Relaxed structures: NaLi2LaP2

In NaLi2LaP2, one Li atom in 18 was replaced by Pd, Cd or Hg. All runs used one cell of 54 atoms, in which the atoms and the lattice relaxed.

NaLi2LaP2 (P-3m1), relaxed in r2SCAN:
{"group": "P-3m1", "cell": {"a": 4.326, "c": 7.109}, "sites": [["La", "1b", 0, 0, 0.5], ["Li", "2d", "1/3", "2/3", 0.8449], ["Na", "1a", 0, 0, 0], ["P", "2d", "1/3", "2/3", 0.2482]]}

NaLi2LaP2 (P-3m1), relaxed in r2SCAN+D3(BJ):
{"group": "P-3m1", "cell": {"a": 4.294, "c": 7.035}, "sites": [["La", "1b", 0, 0, 0.5], ["Li", "2d", "1/3", "2/3", 0.8474], ["Na", "1a", 0, 0, 0], ["P", "2d", "1/3", "2/3", 0.2467]]}

Pd substituting for Li in NaLi2LaP2 (P-3m1), 1 in 18, relaxed in r2SCAN (doubtful: the result may have an error that comes from the set-up or the analysis):
{"group": "R3m", "cell": {"a": 12.949, "c": 21.408}, "sites": [["La", "9b", 0.1095, 0.5548, 0.3878], ["La", "9b", 0.1097, 0.2195, 0.0558], ["La", "9b", 0.111, 0.222, 0.3884], ["Li", "3a", 0, 0, 0.2729], ["Li", "3a", 0, 0, 0.6075], ["Li", "9b", 0.2213, 0.4426, 0.8384], ["Li", "9b", 0.2213, 0.1107, 0.8349], ["Li", "9b", 0.2221, 0.4441, 0.1698], ["Li", "18c", 0.0012, 0.3336, 0.94], ["Na", "9b", 0.108, 0.216, 0.8885], ["Na", "9b", 0.1107, 0.5554, 0.2214], ["Na", "9b", 0.111, 0.222, 0.2222], ["P", "3a", 0, 0, 0.1438], ["P", "3a", 0, 0, 0.4724], ["P", "3a", 0, 0, 0.8003], ["P", "9b", 0.2213, 0.1107, 0.9723], ["P", "9b", 0.2217, 0.4433, 0.9721], ["P", "9b", 0.2219, 0.4438, 0.3038], ["P", "18c", 0.0009, 0.3342, 0.473], ["Pd", "3a", 0, 0, 0.9585]]}

Pd substituting for Li in NaLi2LaP2 (P-3m1), 1 in 18, relaxed in PBEsol:
{"group": "R3m", "cell": {"a": 12.847, "c": 21.088}, "sites": [["La", "9b", 0.1088, 0.5544, 0.3879], ["La", "9b", 0.1096, 0.2191, 0.0551], ["La", "9b", 0.111, 0.2221, 0.3885], ["Li", "3a", 0, 0, 0.2741], ["Li", "3a", 0, 0, 0.6089], ["Li", "9b", 0.2206, 0.1103, 0.8351], ["Li", "9b", 0.2219, 0.4439, 0.1684], ["Li", "9b", 0.222, 0.444, 0.8366], ["Li", "18c", 0.0005, 0.3336, 0.9414], ["Na", "9b", 0.1104, 0.2208, 0.8881], ["Na", "9b", 0.1111, 0.2221, 0.2222], ["Na", "9b", 0.1111, 0.5555, 0.2215], ["P", "3a", 0, 0, 0.1425], ["P", "3a", 0, 0, 0.4717], ["P", "3a", 0, 0, 0.8021], ["P", "9b", 0.2204, 0.1102, 0.973], ["P", "9b", 0.2218, 0.4436, 0.9732], ["P", "9b", 0.2221, 0.4441, 0.3053], ["P", "18c", 0, 0.3326, 0.8056], ["Pd", "3a", 0, 0, 0.9539]]}

Pd substituting for Li in NaLi2LaP2 (P-3m1), 1 in 18, relaxed in r2SCAN+D3(BJ):
{"group": "R3m", "cell": {"a": 12.864, "c": 21.084}, "sites": [["La", "9b", 0.1094, 0.5547, 0.3882], ["La", "9b", 0.1095, 0.219, 0.0547], ["La", "9b", 0.1111, 0.2222, 0.3886], ["Li", "3a", 0, 0, 0.2725], ["Li", "3a", 0, 0, 0.6064], ["Li", "9b", 0.2209, 0.1104, 0.8381], ["Li", "9b", 0.2219, 0.4438, 0.1706], ["Li", "9b", 0.2221, 0.1111, 0.1718], ["Li", "18c", 0.0003, 0.333, 0.2727], ["Na", "9b", 0.1106, 0.5553, 0.5547], ["Na", "9b", 0.1109, 0.2219, 0.222], ["Na", "9b", 0.111, 0.222, 0.5549], ["P", "3a", 0, 0, 0.143], ["P", "3a", 0, 0, 0.4733], ["P", "3a", 0, 0, 0.8054], ["P", "9b", 0.2219, 0.4438, 0.9715], ["P", "9b", 0.222, 0.111, 0.9713], ["P", "9b", 0.2222, 0.4444, 0.3039], ["P", "18c", 0.0001, 0.3328, 0.807], ["Pd", "3a", 0, 0, 0.9499]]}

Pd substituting for Li in NaLi2LaP2 (P-3m1), 1 in 18, relaxed in HSE06 (doubtful: the result may have an error that comes from the set-up or the analysis):
{"group": "R3m", "cell": {"a": 12.907, "c": 21.342}, "sites": [["La", "9b", 0.1094, 0.5547, 0.3878], ["La", "9b", 0.1097, 0.2195, 0.0556], ["La", "9b", 0.111, 0.222, 0.3884], ["Li", "3a", 0, 0, 0.2731], ["Li", "3a", 0, 0, 0.608], ["Li", "9b", 0.221, 0.1105, 0.8347], ["Li", "9b", 0.2215, 0.443, 0.8379], ["Li", "9b", 0.222, 0.4441, 0.1694], ["Li", "18c", 0.0009, 0.3335, 0.9405], ["Na", "9b", 0.1086, 0.2173, 0.8884], ["Na", "9b", 0.1107, 0.5553, 0.2215], ["Na", "9b", 0.111, 0.222, 0.2221], ["P", "3a", 0, 0, 0.1434], ["P", "3a", 0, 0, 0.4722], ["P", "3a", 0, 0, 0.8006], ["P", "9b", 0.2217, 0.4435, 0.9723], ["P", "9b", 0.2218, 0.1109, 0.9728], ["P", "9b", 0.2219, 0.4439, 0.3042], ["P", "18c", 0.0009, 0.3341, 0.4729], ["Pd", "3a", 0, 0, 0.9573]]}

Cd substituting for Li in NaLi2LaP2 (P-3m1), 1 in 18, relaxed in r2SCAN:
{"group": "R3m", "cell": {"a": 12.966, "c": 21.488}, "sites": [["Cd", "3a", 0, 0, 0.9409], ["La", "9b", 0.1091, 0.5545, 0.7228], ["La", "9b", 0.1109, 0.2218, 0.7227], ["La", "9b", 0.1109, 0.2219, 0.3893], ["Li", "3a", 0, 0, 0.276], ["Li", "3a", 0, 0, 0.6098], ["Li", "9b", 0.2185, 0.1092, 0.1669], ["Li", "9b", 0.2218, 0.4435, 0.5035], ["Li", "9b", 0.222, 0.444, 0.1695], ["Li", "18c", 0, 0.3356, 0.942], ["Na", "9b", 0.0981, 0.5491, 0.5532], ["Na", "9b", 0.1101, 0.2202, 0.5553], ["Na", "9b", 0.1105, 0.221, 0.2225], ["P", "3a", 0, 0, 0.1379], ["P", "3a", 0, 0, 0.4731], ["P", "3a", 0, 0, 0.8087], ["P", "9b", 0.2204, 0.4408, 0.6379], ["P", "9b", 0.2218, 0.1109, 0.6392], ["P", "9b", 0.2219, 0.1109, 0.3052], ["P", "18c", 0.0002, 0.333, 0.1395]]}

Cd substituting for Li in NaLi2LaP2 (P-3m1), 1 in 18, relaxed in PBEsol:
{"group": "R3m", "cell": {"a": 12.855, "c": 21.238}, "sites": [["Cd", "3a", 0, 0, 0.942], ["La", "9b", 0.1093, 0.5546, 0.7226], ["La", "9b", 0.1109, 0.2217, 0.7228], ["La", "9b", 0.111, 0.222, 0.3893], ["Li", "3a", 0, 0, 0.2773], ["Li", "3a", 0, 0, 0.6111], ["Li", "9b", 0.2186, 0.1093, 0.1654], ["Li", "9b", 0.2219, 0.4438, 0.5025], ["Li", "9b", 0.222, 0.444, 0.1682], ["Li", "18c", 0.0022, 0.3334, 0.2766], ["Na", "9b", 0.0979, 0.549, 0.5533], ["Na", "9b", 0.1101, 0.2201, 0.5553], ["Na", "9b", 0.1105, 0.2209, 0.2224], ["P", "3a", 0, 0, 0.1366], ["P", "3a", 0, 0, 0.472], ["P", "3a", 0, 0, 0.8081], ["P", "9b", 0.2203, 0.4406, 0.639], ["P", "9b", 0.2218, 0.1109, 0.6403], ["P", "9b", 0.2218, 0.1109, 0.3062], ["P", "18c", 0.0002, 0.3331, 0.1385]]}

Cd substituting for Li in NaLi2LaP2 (P-3m1), 1 in 18, relaxed in r2SCAN+D3(BJ):
{"group": "R3m", "cell": {"a": 12.873, "c": 21.236}, "sites": [["Cd", "3a", 0, 0, 0.941], ["La", "9b", 0.109, 0.5545, 0.723], ["La", "9b", 0.1109, 0.2218, 0.3892], ["La", "9b", 0.1109, 0.2218, 0.7226], ["Li", "3a", 0, 0, 0.2745], ["Li", "3a", 0, 0, 0.6084], ["Li", "9b", 0.2187, 0.1093, 0.1684], ["Li", "9b", 0.2217, 0.4435, 0.5043], ["Li", "9b", 0.2221, 0.4442, 0.1708], ["Li", "18c", 0, 0.3355, 0.9408], ["Na", "9b", 0.0988, 0.5494, 0.5533], ["Na", "9b", 0.1102, 0.2204, 0.5553], ["Na", "9b", 0.1106, 0.2213, 0.2225], ["P", "3a", 0, 0, 0.1387], ["P", "3a", 0, 0, 0.4737], ["P", "3a", 0, 0, 0.8088], ["P", "9b", 0.2202, 0.4403, 0.6375], ["P", "9b", 0.2219, 0.1109, 0.6385], ["P", "9b", 0.2219, 0.1109, 0.3044], ["P", "18c", 0.0002, 0.3338, 0.8068]]}

Cd substituting for Li in NaLi2LaP2 (P-3m1), 1 in 18, relaxed in HSE06:
{"group": "R3m", "cell": {"a": 12.928, "c": 21.414}, "sites": [["Cd", "3a", 0, 0, 0.94], ["La", "9b", 0.1087, 0.5543, 0.7227], ["La", "9b", 0.111, 0.2219, 0.3893], ["La", "9b", 0.111, 0.222, 0.7228], ["Li", "3a", 0, 0, 0.2761], ["Li", "3a", 0, 0, 0.6099], ["Li", "9b", 0.218, 0.109, 0.1666], ["Li", "9b", 0.2217, 0.4434, 0.5037], ["Li", "9b", 0.2221, 0.4442, 0.1694], ["Li", "18c", 0.0024, 0.3334, 0.2755], ["Na", "9b", 0.0967, 0.5483, 0.5532], ["Na", "9b", 0.11, 0.22, 0.5554], ["Na", "9b", 0.1105, 0.221, 0.2224], ["P", "3a", 0, 0, 0.1376], ["P", "3a", 0, 0, 0.4729], ["P", "3a", 0, 0, 0.8087], ["P", "9b", 0.2202, 0.4405, 0.6379], ["P", "9b", 0.2217, 0.1108, 0.3054], ["P", "9b", 0.2217, 0.1109, 0.6396], ["P", "18c", 0.0003, 0.333, 0.1394]]}

Hg substituting for Li in NaLi2LaP2 (P-3m1), 1 in 18, relaxed in r2SCAN:
{"group": "R3m", "cell": {"a": 12.96, "c": 21.525}, "sites": [["Hg", "3a", 0, 0, 0.9546], ["La", "9b", 0.1078, 0.5539, 0.7237], ["La", "9b", 0.1106, 0.2213, 0.7225], ["La", "9b", 0.1108, 0.2217, 0.3889], ["Li", "3a", 0, 0, 0.2754], ["Li", "3a", 0, 0, 0.6096], ["Li", "9b", 0.2207, 0.1103, 0.1681], ["Li", "9b", 0.2219, 0.4437, 0.5019], ["Li", "9b", 0.2221, 0.4443, 0.1697], ["Li", "18c", 0.0009, 0.3359, 0.9413], ["Na", "9b", 0.1061, 0.5531, 0.5537], ["Na", "9b", 0.1102, 0.2203, 0.5548], ["Na", "9b", 0.1104, 0.2208, 0.2223], ["P", "3a", 0, 0, 0.1389], ["P", "3a", 0, 0, 0.4726], ["P", "3a", 0, 0, 0.8047], ["P", "9b", 0.2189, 0.4378, 0.6375], ["P", "9b", 0.2221, 0.4442, 0.3052], ["P", "9b", 0.2221, 0.4442, 0.9716], ["P", "18c", 0.0001, 0.3335, 0.8061]]}

Hg substituting for Li in NaLi2LaP2 (P-3m1), 1 in 18, relaxed in PBEsol:
{"group": "R3m", "cell": {"a": 12.851, "c": 21.265}, "sites": [["Hg", "3a", 0, 0, 0.9507], ["La", "9b", 0.1086, 0.5543, 0.7231], ["La", "9b", 0.1107, 0.2214, 0.7226], ["La", "9b", 0.1109, 0.2218, 0.389], ["Li", "3a", 0, 0, 0.2769], ["Li", "3a", 0, 0, 0.6112], ["Li", "9b", 0.2199, 0.11, 0.1662], ["Li", "9b", 0.222, 0.4439, 0.5014], ["Li", "9b", 0.222, 0.4441, 0.1683], ["Li", "18c", 0.0005, 0.3358, 0.9428], ["Na", "9b", 0.1029, 0.5515, 0.5534], ["Na", "9b", 0.11, 0.22, 0.555], ["Na", "9b", 0.1104, 0.2208, 0.2223], ["P", "3a", 0, 0, 0.1374], ["P", "3a", 0, 0, 0.4717], ["P", "3a", 0, 0, 0.8052], ["P", "9b", 0.2192, 0.4384, 0.639], ["P", "9b", 0.2222, 0.4444, 0.9728], ["P", "9b", 0.2222, 0.1111, 0.6399], ["P", "18c", 0.0001, 0.3336, 0.8051]]}

Hg substituting for Li in NaLi2LaP2 (P-3m1), 1 in 18, relaxed in r2SCAN+D3(BJ):
{"group": "R3m", "cell": {"a": 12.87, "c": 21.258}, "sites": [["Hg", "3a", 0, 0, 0.9507], ["La", "9b", 0.1084, 0.5542, 0.7234], ["La", "9b", 0.1107, 0.2214, 0.7226], ["La", "9b", 0.1109, 0.2217, 0.3889], ["Li", "3a", 0, 0, 0.2742], ["Li", "3a", 0, 0, 0.6084], ["Li", "9b", 0.2201, 0.1101, 0.1691], ["Li", "9b", 0.2218, 0.4436, 0.5035], ["Li", "9b", 0.2221, 0.4442, 0.1708], ["Li", "18c", 0.0006, 0.3359, 0.9402], ["Na", "9b", 0.1041, 0.552, 0.5535], ["Na", "9b", 0.1101, 0.2202, 0.5549], ["Na", "9b", 0.1105, 0.221, 0.2223], ["P", "3a", 0, 0, 0.1394], ["P", "3a", 0, 0, 0.4733], ["P", "3a", 0, 0, 0.8063], ["P", "9b", 0.2188, 0.4376, 0.6372], ["P", "9b", 0.2221, 0.4443, 0.971], ["P", "9b", 0.2222, 0.4444, 0.3047], ["P", "18c", 0.0001, 0.3336, 0.8067]]}

Hg substituting for Li in NaLi2LaP2 (P-3m1), 1 in 18, relaxed in HSE06:
{"group": "R3m", "cell": {"a": 12.929, "c": 21.406}, "sites": [["Hg", "3a", 0, 0, 0.9478], ["La", "9b", 0.1087, 0.5544, 0.7228], ["La", "9b", 0.1108, 0.2215, 0.7229], ["La", "9b", 0.111, 0.2219, 0.389], ["Li", "3a", 0, 0, 0.2755], ["Li", "3a", 0, 0, 0.6102], ["Li", "9b", 0.2193, 0.1097, 0.1675], ["Li", "9b", 0.2216, 0.4432, 0.5033], ["Li", "9b", 0.222, 0.4441, 0.1694], ["Li", "18c", 0.0001, 0.3359, 0.9416], ["Na", "9b", 0.1012, 0.5506, 0.5534], ["Na", "9b", 0.1097, 0.2194, 0.5551], ["Na", "9b", 0.1105, 0.221, 0.2223], ["P", "3a", 0, 0, 0.1381], ["P", "3a", 0, 0, 0.4725], ["P", "3a", 0, 0, 0.8071], ["P", "9b", 0.2188, 0.4375, 0.6377], ["P", "9b", 0.2222, 0.1111, 0.3051], ["P", "9b", 0.2222, 0.1111, 0.6393], ["P", "18c", 0.0002, 0.3339, 0.806]]}
